Relaxed structures: Zr2PtNi

Films of Zr2PtNi with (010) faces were cut to different thicknesses. Each has the bulk's composition, and bare surfaces. Indices refer to the conventional cell of the ordered crystal (Amm2). The in-plane lattice was held at the bulk's, and all atoms relaxed.

The (010) surface of Zr2PtNi (Amm2), 5.1 Å film, relaxed in PBEsol (VASP):
12
Lattice="10.0806 0 0 0 4.1364 0 0 0 16.3715" pbc="T T F"
Pt 4.247 0 6.453
Zr 1.544 0 6.712
Ni 5.894 2.068 6.656
Zr 8.503 2.068 6.657
Zr 6.381 0 8.186
Pt 9.233 0 8.186
Ni 0.844 2.068 8.186
Zr 3.65 2.068 8.186
Zr 1.544 0 9.659
Ni 5.894 2.068 9.715
Zr 8.503 2.068 9.714
Pt 4.247 0 9.918

The (010) surface of Zr2PtNi (Amm2), 6.7 Å film, relaxed in PBEsol (VASP):
16
Lattice="10.0806 0 0 0 4.1364 0 0 0 18.0572" pbc="T T F"
Pt 4.274 0 6.544
Zr 8.443 2.068 6.605
Zr 1.573 0 6.702
Ni 5.876 2.068 6.711
Pt 9.249 0 7.971
Ni 0.858 2.068 8.046
Zr 6.436 0 8.206
Zr 3.614 2.068 8.184
Zr 1.395 0 9.851
Zr 8.654 2.068 9.874
Ni 5.898 2.068 10.011
Pt 4.209 0 10.086
Ni 0.836 2.068 11.347
Zr 6.613 0 11.355
Pt 9.315 0 11.514
Zr 3.403 2.068 11.453

The (010) surface of Zr2PtNi (Amm2), 8.4 Å film, relaxed in PBEsol (VASP):
20
Lattice="10.0806 0 0 0 4.1364 0 0 0 19.743" pbc="T T F"
Pt 4.254 0 6.524
Zr 8.519 2.068 6.624
Zr 1.532 0 6.675
Ni 5.909 2.068 6.736
Pt 9.248 0 8.039
Ni 0.869 2.068 8.04
Zr 6.435 0 8.214
Zr 3.597 2.068 8.158
Zr 1.372 0 9.871
Pt 4.171 0 9.871
Ni 5.903 2.068 9.871
Zr 8.635 2.068 9.871
Zr 6.435 0 11.529
Zr 3.597 2.068 11.585
Pt 9.248 0 11.703
Ni 0.869 2.068 11.703
Ni 5.909 2.068 13.007
Zr 1.532 0 13.068
Zr 8.519 2.068 13.119
Pt 4.254 0 13.219

The (010) surface of Zr2PtNi (Amm2), 10.1 Å film, relaxed in PBEsol (VASP):
24
Lattice="10.0806 0 0 0 4.1364 0 0 0 21.4287" pbc="T T F"
Pt 4.259 0 6.51
Zr 8.51 2.068 6.618
Zr 1.542 0 6.685
Ni 5.909 2.068 6.718
Pt 9.251 0 8.04
Ni 0.882 2.068 8.068
Zr 6.425 0 8.197
Zr 3.62 2.068 8.152
Zr 1.396 0 9.89
Pt 4.185 0 9.917
Ni 5.905 2.068 9.866
Zr 8.599 2.068 9.867
Zr 6.437 0 11.538
Pt 9.225 0 11.512
Ni 0.864 2.068 11.563
Zr 3.559 2.068 11.562
Zr 1.385 0 13.231
Zr 8.661 2.068 13.276
Pt 4.211 0 13.388
Ni 5.922 2.068 13.361
Zr 6.582 0 14.744
Ni 0.868 2.068 14.711
Zr 3.47 2.068 14.811
Pt 9.299 0 14.918
